NbMoVCrC2 (P4mm)

This crystal was derived from NbMoCr2C2 (P4mm; itself made from NbCrN by substitution) by replacing 50% of the Cr by V in an ordered pattern.

How was it computed?
r2SCAN: meta-GGA DFT (our DFT code), gave the structure
HSE06: hybrid DFT (our DFT code), relaxed for itself
PBEsol: plane-wave DFT (our DFT code), relaxed for itself

Computing times, on virtual CPUs of a shared AMD EPYC server
Method | k-points | One run
r2SCAN (our DFT code) | 11×11×5 | 46 s on 1 CPU
r2SCAN (VASP) | 11×11×5 | not given
PBEsol (our DFT code) | 11×11×5 | 25 s on 1 CPU
LAK (VASP) | 11×11×5 | not given
HSE06 (our DFT code) | 9×9×4 | 53 s on 2 CPUs
HSEsol (our DFT code) | 9×9×4 | 48 s on 2 CPUs
RPA@r2SCAN (VASP) | n/a | not given
PBEsol+DMFT (w2dynamics) | 18×18×8 | not given
One run is the wall time to compute the 6-atom cell from scratch, at fixed geometry with those k-points, plus any analysis of its bands, orbitals and charges, which differs between methods. The RPA's time for a cell covers about twenty starts of its program, on the primitive cell and several k-meshes, which count as one run. DMFT's k-points and times are for primitive cells, which can have fewer atoms, and one run covers its bands and all the iterations of its loop.

The properties listed below are for a state with no moment on Cr. The formation energy's elemental references include diamond-cubic C. HSE06 tends to make a metal's bands too wide and its moments too large, so a GGA is often nearer to measurement. The density of states is a broadened average over interpolated bands, and can be 20% or more from the value at the Fermi level itself.

Where are the atoms?
The crystal is tetragonal, P4mm (No. 99), with a = 3.109 Å, c = 7.134 Å. Its sites are C 1a (0, 0, 0.150), 1b (1/2, 1/2, 0.848); V 1a (0, 0, 0.426); Cr 1b (1/2, 1/2, 0.577); Nb 1a (0, 0, 0.848); Mo 1b (1/2, 1/2, 0.151).

What does the calculation predict?
Property | r2SCAN | HSE06 | PBEsol
Formation energy (eV/atom) | −0.275 | −0.153 | −0.296
Volume per atom (Å³) | 11.50 | 11.27 | 11.27
Bulk modulus (GPa) | n/a | 289 | 278
Density of states at E_F (states/eV per atom) | 0.50 | 0.43 | 0.53
Shear modulus (GPa) | n/a | 179 | 161
Debye temperature from elasticity (K) | n/a | 708 | 673

It has no band gap in r2SCAN, and the states at the Fermi level are mainly Cr d, Mo d and V d. It has none in HSE06 or HSEsol either. Dynamical mean-field theory (PBEsol+DMFT in w2dynamics; U = 4.5 eV and J = 0.7 eV on Cr d; U = 3.2 eV and J = 0.53 eV on Mo d; U = 3 eV and J = 0.48 eV on Nb d; U = 4.9 eV and J = 0.64 eV on V d) describes the paramagnet at 600 K. Such results depend on U and J. The paramagnet is a Fermi liquid. It has a mass enhancement of 1.2 and no large unscreened d moment.

What is known of its stability?
At 0 K, r2SCAN finds no imaginary vibration at the zone centre. The RPA's numerical error is about 5 meV per atom in a crystal with a clear gap and 15 in one without, or at times three times that, so it doesn't resolve smaller differences. Its formation energies count from magnetic elements whose own energies can be 0.1 to 0.2 eV per atom off. In RPA@r2SCAN (VASP), at the r2SCAN geometry, this crystal's formation energy from the elements is −0.281 eV/atom.